Trigonal Ni6AuAg3In2 from first principles

The starting structure is that of NiIn (P6/mmm), with 1/2 of the In replaced by Ag and 1/6 of the In replaced by Au in one ordered arrangement.

We optimised the atoms and lattice with plane-wave r2SCAN in our DFT code, keeping the symmetry. We then ran all-electron PBEsol (FLEUR) on the result. For comparison we relaxed it with the hybrid HSE06 (our DFT code) and the machine-learned potential PET-OMat-S.

Computing times, on virtual CPUs of a shared AMD EPYC server
Method | k-points | One run
r2SCAN (our DFT code) | 7×7×3 | 94 s on 1 CPU
PBEsol (FLEUR) | 7×7×3 | not given
LAK (VASP) | 7×7×3 | not given
HSE06 (our DFT code) | 7×7×3 | 94 s on 8 CPUs
PET-OMat-S | n/a | under 1 s on 1 CPU
One run is the wall time to compute the 12-atom cell from scratch, at fixed geometry with those k-points, plus any analysis of its bands, orbitals and charges, which differs between methods.

r2SCAN: This metal's shear constants change too much with the k-mesh or smearing to give. The properties listed below are for a state with no moment on Ni. HSE06 tends to make a metal's bands too wide and its moments too large, so a GGA is often nearer to measurement. The density of states is a broadened average over interpolated bands, and can be 20% or more from the value at the Fermi level itself.

data_Ni6AuAg3In2
_symmetry_space_group_name_H-M 'P3m1'
_symmetry_Int_Tables_number 156
_cell_length_a 4.934
_cell_length_b 4.934
_cell_length_c 8.963
_cell_angle_alpha 90
_cell_angle_beta 90
_cell_angle_gamma 120
loop_
_atom_site_label
_atom_site_fract_x
_atom_site_fract_y
_atom_site_fract_z
Ni1 0.1672 0.3343 0.9953
Ni2 0.1668 0.3335 0.5073
Ag1 0.3333 0.6667 0.2541
Ag2 0 0 0.2537
Ag3 0.6667 0.3333 0.4056
In1 0.6667 0.3333 0.0773
In2 0 0 0.7512
Au1 0.3333 0.6667 0.7503

At 0 K, PBEsol in our DFT code finds no imaginary vibration at the zone centre. In r2SCAN it is unstable against its elements.

Property | r2SCAN | HSE06 | PET-OMat-S | PBEsol
Formation energy (eV/atom) | 0.114 | 0.164 | 0.074 | n/a
Volume per atom (Å³) | 15.75 | 15.95 | 16.26 | n/a
Bulk modulus (GPa) | 125 | n/a | 109 | n/a
Density of states within 0.4 eV of E_F (states/eV per atom) | 1.04 | 0.53 | n/a | 1.13

It has no band gap in r2SCAN, and the states at the Fermi level are mainly Ni d. It has none in HSE06 either.